Crystal record: Fe5Co6Pt (Pmmm)

The starting structure is that of CoFe (Pm-3m), with 1/6 of the Fe replaced by Pt in one ordered arrangement.

Method
LDA: plane-wave DFT (VASP), gave the structure
PET-OMat-S: machine-learned potential, relaxed for itself

Computing times, on virtual CPUs of a shared server
Method | k-points | One run
LDA (VASP) | 12×6×4 | 4.7 min on 12 CPUs
PET-OMat-S | n/a | under 1 s on 1 CPU
One run is the wall time to compute the 12-atom cell from scratch, at fixed geometry with those k-points, plus any analysis of its bands, orbitals and charges, which differs between methods.

The density of states is a broadened average over interpolated bands, and can be 20% or more from the value at the Fermi level itself. The spins were started parallel, and another order may lie lower. The k-mesh alone can make changes of about 3% in the density of states, so its trend here is hardly resolved.

Structure
The crystal is orthorhombic, Pmmm (No. 47), with a = 2.738 Å, b = 5.666 Å, c = 8.420 Å. Its sites are Fe 2q (0, 0, 0.344), 2r (0, 1/2, 0.327), 1a (0, 0, 0); Co 2p (1/2, 0.261, 1/2), 4v (1/2, 0.228, 0.180); Pt 1e (0, 1/2, 0).

Properties
Property | Method and value
Formation energy (eV/atom) | LDA gives 0.030, PET-OMat-S gives −0.059
Spin moment per atom (μB) | LDA gives 1.89
Volume per atom (Å³) | LDA gives 10.88, PET-OMat-S gives 11.79
Bulk modulus (GPa) | PET-OMat-S gives 186
Density of states within 0.4 eV of E_F (states/eV per atom) | LDA gives 1.05

It has no band gap in LDA, and the states at the Fermi level are mainly Co d and Fe d. LDA in the program GPAW has no result, as it didn't converge within the allowed steps.

Stability
At 0 K, PET-OMat-S finds no imaginary vibration in a supercell of 24 atoms. In LDA it is unstable against its elements.